Computed properties of Sc3Os3Ge2Si (P-62m)

Sc3Os3Ge2Si was modelled from Sc3Ru3Ge2Si (P-62m) by replacing Ru by Os.

Method
We optimised the atoms and lattice with plane-wave r2SCAN in our DFT code, keeping the symmetry. For comparison we relaxed it with PBEsol (our DFT code) and the machine-learned potential MACE-MPA-0.

Computing times, on virtual CPUs of a shared AMD EPYC server
Method | k-points | One run
r2SCAN (our DFT code) | 6×6×10 | 69 s on 1 CPU
PBEsol (our DFT code) | 6×6×10 | 46 s on 1 CPU
SCAN (GPAW) | 6×6×10 | not given
HSE06 (our DFT code) | 6×6×10 | 92 s on 8 CPUs
MACE-MPA-0 | n/a | under 1 s on 1 CPU
One run is the wall time to compute the 9-atom cell from scratch, at fixed geometry with those k-points, plus any analysis of its bands, orbitals and charges, which differs between methods.

The resistivity is only the part that phonons cause in a perfect, ordered crystal, by the Boltzmann equation with harmonic phonons and no thermal expansion. In tests, half of 74 compounds measured 1.1 to 2 times r2SCAN's value, or 1.2 to 2.1 times PBEsol's, in part from their defects. A quarter measured more, carbides often several times as much, and a few about a third less than was computed. Spin-orbit coupling is left out, and can matter with Os: in tests with Ta, W, Re, Ir and Pt, leaving it out put the resistivity 4 to 36% low. The mean over directions is the inverse of the mean conductivity, and is near a polycrystal's value.

Structure
The crystal is hexagonal, P-62m (No. 189), with a = 6.965 Å, c = 3.359 Å. Its sites are Si 1a (0, 0, 0); Sc 3f (0, 0.6017, 0); Ge 2d (1/3, 2/3, 1/2); Os 3g (0, 0.2493, 1/2).

Stability
At 0 K, r2SCAN finds no imaginary vibration in a supercell of 144 atoms.

Properties
Formation energy (eV/atom): r2SCAN gives −0.852, PBEsol gives −0.807, MACE-MPA-0 gives −0.758
Volume per atom (Å³): r2SCAN gives 15.68, PBEsol gives 15.40, MACE-MPA-0 gives 16.00
Resistivity from phonons at 300 K (mean over directions), in μΩ cm: r2SCAN gives 102.3, PBEsol gives 109.7
Bulk modulus (GPa): PBEsol gives 186, MACE-MPA-0 gives 174

It has no band gap in r2SCAN, and the states at the Fermi level are mainly Sc d and Os d. It has none in HSE06 either.